Relaxed structures: CaMg2Rh

One point defect at a time was put into CaMg2Rh: Rh-on-Mg antisite; Ca vacancy. The perfect cell has 32 atoms. Its lattice was held, and the atoms relaxed.

CaMg2Rh (Cmcm), relaxed in r2SCAN:
{"group": "Cmcm", "cell": {"a": 4.215, "b": 10.485, "c": 8.045}, "sites": [["Ca", "4c", 0, 0.0563, 0.75], ["Mg", "8f", 0, 0.3384, 0.5611], ["Rh", "4c", 0, 0.2333, 0.25]]}

CaMg2Rh (Cmcm), relaxed in PBEsol:
{"group": "Cmcm", "cell": {"a": 4.192, "b": 10.334, "c": 8.023}, "sites": [["Ca", "4c", 0, 0.0573, 0.25], ["Mg", "8f", 0, 0.3406, 0.0602], ["Rh", "4c", 0, 0.2333, 0.75]]}

A neutral Rh-on-Mg antisite in CaMg2Rh (Cmcm), 32-atom cell, relaxed in r2SCAN:
32
Lattice="-8.4305 0 0 4.2152 0 8.0446 4.2152 10.4851 0" pbc="T T T"
Mg -4.211 3.552 0.482
Mg -0.004 3.552 0.482
Mg 2.108 8.815 0.494
Rh -2.108 8.574 0.553
Ca -4.311 0.538 1.921
Ca 0.096 0.538 1.921
Rh -2.108 2.765 1.992
Rh 2.108 2.814 2.014
Ca 2.108 5.849 2.018
Ca -2.108 5.886 1.98
Rh 0.027 8.109 1.977
Rh 4.188 8.109 1.977
Mg -4.198 3.518 3.515
Mg -0.018 3.518 3.515
Mg -2.108 8.802 3.507
Mg 2.108 8.823 3.569
Mg -2.108 1.662 4.481
Mg 2.108 1.671 4.518
Mg 0.025 6.986 4.504
Mg 4.19 6.986 4.504
Rh -4.204 2.435 6.032
Rh -0.011 2.435 6.032
Ca -2.108 4.669 6.032
Ca 2.108 4.654 6.003
Rh -2.108 7.7 6.04
Rh 2.108 7.713 6.117
Ca 0.054 9.883 6.137
Ca 4.161 9.883 6.137
Mg 2.108 1.691 7.546
Mg -2.108 1.705 7.55
Mg 0.027 6.964 7.58
Mg 4.188 6.964 7.58

A neutral Rh-on-Mg antisite in CaMg2Rh (Cmcm), 32-atom cell, relaxed in PBEsol:
32
Lattice="-8.3842 0 0 4.1921 0 8.0232 4.1921 10.3341 0" pbc="T T T"
Mg -4.195 3.519 0.475
Mg 0.003 3.519 0.475
Rh -2.096 8.529 0.526
Mg 2.096 8.706 0.489
Ca -4.288 0.539 1.915
Ca 0.096 0.539 1.915
Rh -2.096 2.728 1.985
Rh 2.096 2.776 2.012
Ca -2.096 5.817 1.969
Ca 2.096 5.776 2.014
Rh 0.013 7.989 1.971
Rh 4.18 7.989 1.971
Mg -4.172 3.493 3.515
Mg -0.02 3.493 3.515
Mg -2.096 8.705 3.502
Mg 2.096 8.708 3.554
Mg -2.096 1.613 4.461
Mg 2.096 1.628 4.503
Mg 0.021 6.859 4.485
Mg 4.171 6.859 4.485
Rh -4.175 2.398 6.018
Rh -0.017 2.398 6.018
Ca -2.096 4.583 6.028
Ca 2.096 4.576 5.99
Rh -2.096 7.59 6.027
Rh 2.096 7.604 6.094
Ca 0.052 9.729 6.122
Ca 4.14 9.729 6.122
Mg -2.096 1.605 7.55
Mg 2.096 1.648 7.531
Mg 0.034 6.849 7.567
Mg 4.158 6.849 7.567

A neutral Ca vacancy in CaMg2Rh (Cmcm), 32-atom cell, relaxed in r2SCAN:
{"group": "Fmm2", "cell": {"a": 8.43, "b": 16.089, "c": 20.97}, "sites": [["Ca", "4a", 0, 0, 0.1545], ["Ca", "8b", 0.25, 0.25, 0.3458], ["Ca", "8c", 0, 0.2443, 0.0977], ["Ca", "8d", 0.2456, 0, 0.9019], ["Mg", "8c", 0, 0.0927, 0.7889], ["Mg", "8c", 0, 0.0942, 0.2959], ["Mg", "8c", 0, 0.1536, 0.9591], ["Mg", "8c", 0, 0.1584, 0.4543], ["Mg", "16e", 0.2372, 0.0923, 0.5457], ["Mg", "16e", 0.2451, 0.1537, 0.7048], ["Rh", "4a", 0, 0, 0.0141], ["Rh", "4a", 0, 0, 0.4938], ["Rh", "8b", 0.25, 0.25, 0.4942], ["Rh", "8c", 0, 0.2477, 0.241], ["Rh", "8d", 0.2428, 0, 0.262]]}

A neutral Ca vacancy in CaMg2Rh (Cmcm), 32-atom cell, relaxed in PBEsol:
{"group": "Fmm2", "cell": {"a": 8.384, "b": 16.046, "c": 20.668}, "sites": [["Ca", "4a", 0, 0, 0.3449], ["Ca", "8b", 0.25, 0.25, 0.1546], ["Ca", "8c", 0, 0.2438, 0.4027], ["Ca", "8d", 0.2446, 0, 0.5976], ["Mg", "8c", 0, 0.0932, 0.7099], ["Mg", "8c", 0, 0.0944, 0.2029], ["Mg", "8c", 0, 0.1531, 0.542], ["Mg", "8c", 0, 0.1581, 0.0468], ["Mg", "16e", 0.2363, 0.0924, 0.953], ["Mg", "16e", 0.2444, 0.1531, 0.7964], ["Rh", "4a", 0, 0, 0.0064], ["Rh", "4a", 0, 0, 0.4857], ["Rh", "8b", 0.25, 0.25, 0.0058], ["Rh", "8c", 0, 0.2474, 0.2589], ["Rh", "8d", 0.2432, 0, 0.2383]]}
